Tetragonal YPb2Mn3O8 from first principles

The starting structure is that of Sr2YFe3O8 (P4/mmm), with Fe replaced by Mn, and Sr replaced by Pb.

Method
VASP relaxed the atoms and the lattice in PBE+U, with PBE PAW potentials (O, Mn_pv, Y_sv, Pb_d), a 520 eV cutoff, Gaussian smearing of 0.05 eV, U = 3.9 eV on Mn d and 6×6×2 k-points along the computed cell's own vectors. r2SCAN was run once at that geometry, with no U, from the same starting spins. The spins are collinear and spin–orbit coupling is left out, so no moment has an orbital part. An atom's moment is the part within a sphere round it, so the atoms' moments needn't add up to the cell's. In a test, such moments on V to Ni lay typically 0.2 to 0.4 μB from measured ordered moments. In a test, a search of spin orders like the one below ended with antiparallel spins for three in four known antiferromagnets, and with parallel ones for seven in eight ferromagnets.

Computing times, on virtual CPUs of a shared server
Method | k-points | Work | Runs | Total CPU time
PBE+U (VASP) | 6×6×2 | 1 cell of 14 atoms, relaxed | 8 | 3.7 h
r2SCAN (VASP) | 6×6×2 | 1 cell of 14 atoms, fixed geometry | 1 | 29 min
A total includes any relaxation, mostly from another method's geometry, and further runs for band edges, spin states, other properties or references, whose cells and meshes can differ.

In a metal, r2SCAN tends to overstate moments. The PBE+U formation energy is against the pure elements, each relaxed by the same method but with no U on Mn. It includes the fitted corrections of Wang et al. (2021) that the Materials Project uses: −0.687 eV for each O and −1.668 eV for each Mn. In a test on known compounds, such values lay typically 0.05 eV per atom from measured enthalpies, and over 0.18 in one case of ten. It doesn't show whether the crystal is stable against other compounds.

Results
Net spin moment of the 14-atom cell: PBE+U gives 12.00 μB, r2SCAN gives 12.00 μB
Formation energy: PBE+U gives −2.162 eV/atom
Volume: PBE+U gives 12.95 Å³ per atom

In PBE+U the state given has parallel spins, and no gap or one of under 0.1 eV. Its spins started with sizes of 5 μB on Mn. The crystal was first relaxed from a start with parallel spins, and two other patterns of signs were then tried at that geometry. The first state is the one given. The nearest other had antiparallel spins that cancel, and lay 22 meV per atom of Mn above it. An order that wasn't tried may lie lower. The relaxation kept the symmetry of the atoms and their starting spins. Any distortions of under 0.02 Å were then averaged out.

Structure
The crystal is tetragonal, P4/mmm (No. 123), with a = 3.906 Å, c = 11.884 Å. These and the sites are of the conventional cell, and the computed one has 14 atoms.

Element | Site | Position | Spin moment in PBE+U (μB) | Spin moment in r2SCAN (μB)
O | 2g | 0, 0, 0.1673 | 0.00 | 0.07
O | 4i | 0, 1/2, 0.3825 | −0.05 | 0.00
O | 2f | 0, 1/2, 0 | −0.04 | 0.02
Mn | 2g | 0, 0, 0.3401 | 4.11 | 3.94
Mn | 1a | 0, 0, 0 | 3.61 | 3.42
Y | 1d | 1/2, 1/2, 1/2 | 0.03 | 0.02
Pb | 2h | 1/2, 1/2, 0.1536 | 0.01 | 0.00